Hexagonal NaCaLuH6 from first principles

The starting structure is a calculated one, made by putting other elements into a structure from the Materials Project or the Crystallography Open Database and relaxing it with the learned potential PET-OMat.

We optimised the atoms and lattice with plane-wave r2SCAN in our DFT code, keeping the symmetry. We then ran the hybrid HSE06 (our DFT code) and PBEsol+SOC (GPAW) on the result. For comparison we relaxed it with PBEsol (our DFT code).

Computing times, on virtual CPUs of a shared AMD EPYC server
Method | k-points | One run
r2SCAN (our DFT code) | 5×5×8 | 19 s on 1 CPU
PBEsol (our DFT code) | 5×5×8 | 11 s on 1 CPU
PBEsol+SOC (GPAW) | 5×5×8 | not given
r2SCAN+SOC (our DFT code) | 5×5×8 | 37 s on 1 CPU
HSE06 (our DFT code) | 3×3×4 | 23 s on 1 CPU
r2SCANh (our DFT code) | 3×3×4 | 27 s on 1 CPU
HSE06+BSE (VASP) | 6×6×9 | not given
One run is the wall time to compute the 9-atom cell from scratch, at fixed geometry with those k-points, plus any analysis of its bands, orbitals and charges, which differs between methods. The time of a method with +BSE in its name includes its semilocal bands and screening, but not the run whose gap it borrows.

Property | Method and value
Band gap (eV) | r2SCAN gives 3.60, HSE06 gives 4.23, PBEsol gives 2.96, PBEsol+SOC gives 2.95
Formation energy (eV/atom) | r2SCAN gives −0.616, PBEsol gives −0.564
Volume per atom (Å³) | r2SCAN gives 10.76, PBEsol gives 10.51
Mean static permittivity | r2SCAN gives 11.9, PBEsol gives 11.8
Bulk modulus (GPa) | PBEsol gives 53
Harmonic-mean electron mass (m_e) | r2SCAN gives 1.026, PBEsol gives 1.039

In r2SCAN the gap is indirect; the valence edge is mainly H s and Lu d; the conduction edge is mainly Lu d and Ca d.

At 0 K, r2SCAN finds no imaginary vibration at the zone centre.

data_NaCaLuH6
_symmetry_space_group_name_H-M 'P-6'
_symmetry_Int_Tables_number 174
_cell_length_a 5.748
_cell_length_b 5.748
_cell_length_c 3.382
_cell_angle_alpha 90
_cell_angle_beta 90
_cell_angle_gamma 120
loop_
_atom_site_label
_atom_site_fract_x
_atom_site_fract_y
_atom_site_fract_z
H1 0.4281 0.1033 0
H2 0.3105 0.3695 0.5
Na1 0 0 0
Ca1 0.3333 0.6667 0
Lu1 0.6667 0.3333 0.5